Relaxed structures: ZrS2

A uniaxial stress strained ZrS2 along [001]. Positive strain is tensile. The atoms and the rest of the lattice relaxed, so that the only stress is the imposed one.

ZrS2 (P21/c), -0.75% uniaxial strain along [001], relaxed in PBEsol (VASP):
{"group": "P2_1/c", "cell": {"a": 6.04, "b": 6.366, "c": 6.252, "beta": 99.14}, "sites": [["S", "4e", 0.082, 0.1313, 0.8115], ["S", "4e", 0.4204, 0.73, 0.9948], ["Zr", "4e", 0.29, 0.0609, 0.201]]}

ZrS2 (P21/c), +0.75% uniaxial strain along [001], relaxed in PBEsol (VASP):
{"group": "P2_1/c", "cell": {"a": 6.046, "b": 6.326, "c": 6.346, "beta": 99.43}, "sites": [["S", "4e", 0.0787, 0.1396, 0.8211], ["S", "4e", 0.42, 0.7316, 0.9925], ["Zr", "4e", 0.292, 0.062, 0.2026]]}

ZrS2 (P21/c), +1.5% uniaxial strain along [001], relaxed in PBEsol (VASP):
{"group": "P2_1/c", "cell": {"a": 6.048, "b": 6.306, "c": 6.394, "beta": 99.59}, "sites": [["S", "4e", 0.0771, 0.1436, 0.8255], ["S", "4e", 0.4199, 0.7324, 0.9914], ["Zr", "4e", 0.2927, 0.0623, 0.2034]]}

ZrS2 (P21/c), +1.5% uniaxial strain along [001], other dimensions held, relaxed in PBEsol (VASP):
{"group": "P2_1/c", "cell": {"a": 6.045, "b": 6.346, "c": 6.394, "beta": 99.41}, "sites": [["S", "4e", 0.0779, 0.1431, 0.8254], ["S", "4e", 0.4209, 0.7321, 0.9915], ["Zr", "4e", 0.2923, 0.0618, 0.2035]]}
